Trigonal RuRh2Co from first principles

RuRh2Co was derived from RuRh2Cu (R3m; itself made from Rh by substitution) by replacing Cu by Co.

VASP relaxed the cell in PBEsol, with PBE PAW potentials (Co, Ru_pv, Rh_pv), a 500 eV cutoff, Gaussian smearing of 0.1 eV. A copy was also relaxed with the machine-learned potential MACE-MPA-0.

Computing times, on virtual CPUs of a shared server
Method | k-points | One run
PBEsol (VASP) | 16×16×16 | 3.3 min on 6 CPUs
MACE-MPA-0 | n/a | under 1 s on 1 CPU
One run is the wall time to compute the 4-atom cell from scratch, at fixed geometry with those k-points, plus any analysis of its bands, orbitals and charges, which differs between methods.

The plasma energy is the unscreened one, from the bands' slopes on the Fermi surface, which was sampled on a fine grid of its own, and not on the k-mesh. It is not the plasmon's energy, which is shifted by transitions between bands. Among metals that have been measured, Drude fits to optical data mostly come within 10% of such values for simple and noble metals. They are up to about 40% lower for transition metals and their compounds, and lower still for strongly correlated ones. The mean over directions is a root mean square. The spins were started parallel, and another order may lie lower.

Trigonal, R3m (No. 160, hexagonal axes), with a = 2.637 Å, c = 25.482 Å
Co 3a (0, 0, 0.2507)
Ru 3a (0, 0, 0.9969)
Rh 3a (0, 0, 0.7488), 3a (0, 0, 0.5036)

Property | PBEsol | MACE-MPA-0
Formation energy (eV/atom) | 0.080 | 0.095
Spin moment per atom (μB) | 0.41 | n/a
Volume per atom (Å³) | 12.79 | 13.47
Drude plasma energy (mean over directions), in eV | 7.44 | n/a

It has no band gap in PBEsol, and the states at the Fermi level are mainly Rh d, Co d and Ru d.

At 0 K, MACE-MPA-0 finds no imaginary vibration in a supercell of 64 atoms. In PBEsol it is unstable against its elements.